Relaxed structures: W3MoS7Te

In W3MoS7Te, one Te atom in 4 was replaced by Se or Bi. All runs used one cell of 48 atoms, in which the atoms and the lattice relaxed.

W3MoS7Te (P3m1), relaxed in r2SCAN+rVV10:
{"group": "P3m1", "cell": {"a": 3.213, "c": 25.396}, "sites": [["Mo", "1c", "2/3", "1/3", 0.121], ["S", "1a", 0, 0, 0.0603], ["S", "1a", 0, 0, 0.1818], ["S", "1a", 0, 0, 0.5717], ["S", "1a", 0, 0, 0.6936], ["S", "1c", "2/3", "1/3", 0.3036], ["S", "1c", "2/3", "1/3", 0.8161], ["S", "1c", "2/3", "1/3", 0.9381], ["Te", "1c", "2/3", "1/3", 0.4406], ["W", "1a", 0, 0, 0.3636], ["W", "1a", 0, 0, 0.8771], ["W", "1c", "2/3", "1/3", 0.6326]]}

Se substituting for Te in W3MoS7Te (P3m1), 1 in 4, relaxed in r2SCAN+D3(BJ):
{"group": "P3m1", "cell": {"a": 6.404, "c": 25.212}, "sites": [["Mo", "1a", 0, 0, 0.8785], ["Mo", "3d", 0.5, 0, 0.8785], ["S", "1a", 0, 0, 0.0614], ["S", "1a", 0, 0, 0.1843], ["S", "1a", 0, 0, 0.697], ["S", "1c", "2/3", "1/3", 0.3065], ["S", "1c", "2/3", "1/3", 0.4293], ["S", "1c", "2/3", "1/3", 0.8173], ["S", "1c", "2/3", "1/3", 0.9397], ["S", "3d", 0, 0.5, 0.0614], ["S", "3d", 0.0008, 0.5004, 0.6959], ["S", "3d", 0.1663, 0.3327, 0.4294], ["S", "3d", "1/6", 0.3333, 0.9397], ["S", "3d", 0.1667, 0.3334, 0.8173], ["S", "3d", 0.1668, 0.3335, 0.3064], ["S", "3d", 0.5, 0, 0.1843], ["Se", "1a", 0, 0, 0.5676], ["Te", "3d", 0.5001, 0.0003, 0.558], ["W", "1a", 0, 0, 0.3678], ["W", "1c", "2/3", "1/3", 0.1229], ["W", "1c", "2/3", "1/3", 0.6358], ["W", "3d", 0.0001, 0.5001, 0.3679], ["W", "3d", 0.1653, 0.3307, 0.6355], ["W", "3d", "1/6", 0.3333, 0.1229]]}

Se substituting for Te in W3MoS7Te (P3m1), 1 in 4, relaxed in rVV10:
{"group": "P3m1", "cell": {"a": 6.501, "c": 25.372}, "sites": [["Mo", "1a", 0, 0, 0.8788], ["Mo", "3d", 0.5, 0, 0.8788], ["S", "1a", 0, 0, 0.0609], ["S", "1a", 0, 0, 0.1848], ["S", "1a", 0, 0, 0.6978], ["S", "1c", "2/3", "1/3", 0.3055], ["S", "1c", "2/3", "1/3", 0.4294], ["S", "1c", "2/3", "1/3", 0.817], ["S", "1c", "2/3", "1/3", 0.9405], ["S", "3d", 0, 0.5, 0.0609], ["S", "3d", 0.0008, 0.5004, 0.6968], ["S", "3d", 0.1663, 0.3326, 0.4295], ["S", "3d", "1/6", 0.3333, 0.9405], ["S", "3d", 0.1667, 0.3334, 0.8171], ["S", "3d", 0.1668, 0.3335, 0.3055], ["S", "3d", 0.5, 0, 0.1848], ["Se", "1a", 0, 0, 0.567], ["Te", "3d", 0.5001, 0.0002, 0.5573], ["W", "1a", 0, 0, 0.3674], ["W", "1c", "2/3", "1/3", 0.1229], ["W", "1c", "2/3", "1/3", 0.6361], ["W", "3d", 0.0001, 0.5001, 0.3675], ["W", "3d", 0.1654, 0.3309, 0.6358], ["W", "3d", "1/6", 0.3333, 0.1229]]}

Se substituting for Te in W3MoS7Te (P3m1), 1 in 4, relaxed in r2SCAN+rVV10:
{"group": "P3m1", "cell": {"a": 6.41, "c": 25.376}, "sites": [["Mo", "1a", 0, 0, 0.8786], ["Mo", "3d", 0.5, 0, 0.8786], ["S", "1a", 0, 0, 0.0619], ["S", "1a", 0, 0, 0.1841], ["S", "1a", 0, 0, 0.6964], ["S", "1c", "2/3", "1/3", 0.3068], ["S", "1c", "2/3", "1/3", 0.429], ["S", "1c", "2/3", "1/3", 0.8176], ["S", "1c", "2/3", "1/3", 0.9394], ["S", "3d", 0, 0.5, 0.0619], ["S", "3d", 0.0008, 0.5004, 0.6954], ["S", "3d", 0.1664, 0.3327, 0.4291], ["S", "3d", 0.1667, 0.3333, 0.9395], ["S", "3d", 0.1667, 0.3334, 0.8176], ["S", "3d", 0.1668, 0.3335, 0.3068], ["S", "3d", 0.5, 0, 0.1841], ["Se", "1a", 0, 0, 0.5678], ["Te", "3d", 0.5001, 0.0003, 0.5582], ["W", "1a", 0, 0, 0.3678], ["W", "1c", "2/3", "1/3", 0.123], ["W", "1c", "2/3", "1/3", 0.6356], ["W", "3d", 0.0001, 0.5001, 0.3679], ["W", "3d", 0.1653, 0.3307, 0.6353], ["W", "3d", "1/6", 0.3333, 0.123]]}

Se substituting for Te in W3MoS7Te (P3m1), 1 in 4, relaxed in HSE06+D3(BJ):
{"group": "P3m1", "cell": {"a": 6.3, "c": 24.202}, "sites": [["Mo", "1a", 0, 0, 0.8783], ["Mo", "3d", 0.5, 0, 0.8783], ["S", "1a", 0, 0, 0.0592], ["S", "1a", 0, 0, 0.1874], ["S", "1a", 0, 0, 0.6986], ["S", "1c", "2/3", "1/3", 0.3047], ["S", "1c", "2/3", "1/3", 0.4327], ["S", "1c", "2/3", "1/3", 0.8147], ["S", "1c", "2/3", "1/3", 0.9417], ["S", "3d", 0, 0.5, 0.0592], ["S", "3d", 0.0009, 0.5004, 0.6977], ["S", "3d", 0.1661, 0.3322, 0.4329], ["S", "3d", 0.1667, 0.3333, 0.9417], ["S", "3d", 0.1667, 0.3334, 0.8147], ["S", "3d", 0.1668, 0.3336, 0.3047], ["S", "3d", 0.5, 0, 0.1874], ["Se", "1a", 0, 0, 0.5636], ["Te", "3d", 0.5001, 0.0003, 0.5541], ["W", "1a", 0, 0, 0.3686], ["W", "1c", "2/3", "1/3", 0.1233], ["W", "1c", "2/3", "1/3", 0.635], ["W", "3d", 0.0002, 0.5001, 0.3688], ["W", "3d", 0.1654, 0.3308, 0.6346], ["W", "3d", "1/6", 0.3333, 0.1233]]}

Bi substituting for Te in W3MoS7Te (P3m1), 1 in 4, relaxed in r2SCAN+D3(BJ):
{"group": "P3m1", "cell": {"a": 6.401, "c": 25.359}, "sites": [["Bi", "1a", 0, 0, 0.5499], ["Mo", "1a", 0, 0, 0.8798], ["Mo", "3d", 0.5, 0, 0.8797], ["S", "1a", 0, 0, 0.0615], ["S", "1a", 0, 0, 0.1837], ["S", "1a", 0, 0, 0.6991], ["S", "1c", "2/3", "1/3", 0.3049], ["S", "1c", "2/3", "1/3", 0.4273], ["S", "1c", "2/3", "1/3", 0.8188], ["S", "1c", "2/3", "1/3", 0.9406], ["S", "3d", 0, 0.5, 0.1837], ["S", "3d", 0.0013, 0.5006, 0.6983], ["S", "3d", 0.1666, 0.3332, 0.3049], ["S", "3d", 0.1667, 0.3333, 0.8188], ["S", "3d", 0.1667, 0.3333, 0.9406], ["S", "3d", 0.167, 0.334, 0.4272], ["S", "3d", 0.5, 0, 0.0615], ["Te", "3d", 0.0005, 0.5002, 0.5605], ["W", "1a", 0, 0, 0.3661], ["W", "1c", "2/3", "1/3", 0.1226], ["W", "1c", "2/3", "1/3", 0.6385], ["W", "3d", 0.1648, 0.3296, 0.6386], ["W", "3d", 0.1667, 0.3333, 0.1226], ["W", "3d", 0.5, 0.0001, 0.366]]}

Bi substituting for Te in W3MoS7Te (P3m1), 1 in 4, relaxed in rVV10:
{"group": "P3m1", "cell": {"a": 6.499, "c": 25.535}, "sites": [["Bi", "1a", 0, 0, 0.549], ["Mo", "1a", 0, 0, 0.88], ["Mo", "3d", 0.5, 0, 0.88], ["S", "1a", 0, 0, 0.0609], ["S", "1a", 0, 0, 0.1841], ["S", "1a", 0, 0, 0.7002], ["S", "1c", "2/3", "1/3", 0.3039], ["S", "1c", "2/3", "1/3", 0.4273], ["S", "1c", "2/3", "1/3", 0.8187], ["S", "1c", "2/3", "1/3", 0.9413], ["S", "3d", 0, 0.5, 0.1841], ["S", "3d", 0.0013, 0.5006, 0.6993], ["S", "3d", 0.1666, 0.3331, 0.3039], ["S", "3d", 0.1667, 0.3333, 0.8187], ["S", "3d", 0.1667, 0.3333, 0.9413], ["S", "3d", 0.167, 0.3341, 0.4272], ["S", "3d", 0.5, 0, 0.0609], ["Te", "3d", 0.0005, 0.5002, 0.5601], ["W", "1a", 0, 0, 0.3656], ["W", "1c", "2/3", "1/3", 0.1225], ["W", "1c", "2/3", "1/3", 0.6389], ["W", "3d", 0.1646, 0.3291, 0.6391], ["W", "3d", 0.1667, 0.3333, 0.1225], ["W", "3d", 0.5, 0, 0.3655]]}

Bi substituting for Te in W3MoS7Te (P3m1), 1 in 4, relaxed in r2SCAN+rVV10:
{"group": "P3m1", "cell": {"a": 6.407, "c": 25.531}, "sites": [["Bi", "1a", 0, 0, 0.5502], ["Mo", "1a", 0, 0, 0.8798], ["Mo", "3d", 0.5, 0, 0.8798], ["S", "1a", 0, 0, 0.0619], ["S", "1a", 0, 0, 0.1834], ["S", "1a", 0, 0, 0.6986], ["S", "1c", "2/3", "1/3", 0.3053], ["S", "1c", "2/3", "1/3", 0.427], ["S", "1c", "2/3", "1/3", 0.8192], ["S", "1c", "2/3", "1/3", 0.9403], ["S", "3d", 0, 0.5, 0.1834], ["S", "3d", 0.0013, 0.5006, 0.6978], ["S", "3d", 0.1666, 0.3332, 0.3053], ["S", "3d", 0.1667, 0.3333, 0.8192], ["S", "3d", 0.1667, 0.3333, 0.9403], ["S", "3d", 0.167, 0.334, 0.4269], ["S", "3d", 0.5, 0, 0.0619], ["Te", "3d", 0.0005, 0.5002, 0.5607], ["W", "1a", 0, 0, 0.3662], ["W", "1c", "2/3", "1/3", 0.1227], ["W", "1c", "2/3", "1/3", 0.6382], ["W", "3d", 0.1648, 0.3296, 0.6384], ["W", "3d", 0.1667, 0.3333, 0.1227], ["W", "3d", 0.5, 0.0001, 0.3661]]}

Bi substituting for Te in W3MoS7Te (P3m1), 1 in 4, relaxed in HSE06+D3(BJ):
{"group": "P3m1", "cell": {"a": 6.298, "c": 24.332}, "sites": [["Bi", "1a", 0, 0, 0.5465], ["Mo", "1a", 0, 0, 0.8791], ["Mo", "3d", 0.5, 0, 0.8791], ["S", "1a", 0, 0, 0.0591], ["S", "1a", 0, 0, 0.1866], ["S", "1a", 0, 0, 0.7011], ["S", "1c", "2/3", "1/3", 0.3033], ["S", "1c", "2/3", "1/3", 0.431], ["S", "1c", "2/3", "1/3", 0.8159], ["S", "1c", "2/3", "1/3", 0.9423], ["S", "3d", 0, 0.5, 0.1866], ["S", "3d", 0.0014, 0.5007, 0.7004], ["S", "3d", 0.1665, 0.333, 0.3033], ["S", "3d", 0.1667, 0.3333, 0.8159], ["S", "3d", 0.1667, 0.3334, 0.9423], ["S", "3d", 0.1673, 0.3346, 0.4308], ["S", "3d", 0.5, 0, 0.0591], ["Te", "3d", 0.0006, 0.5003, 0.5568], ["W", "1a", 0, 0, 0.3672], ["W", "1c", "2/3", "1/3", 0.1229], ["W", "1c", "2/3", "1/3", 0.6381], ["W", "3d", 0.1649, 0.3298, 0.6381], ["W", "3d", 0.1667, 0.3333, 0.1229], ["W", "3d", 0.5, 0.0001, 0.367]]}
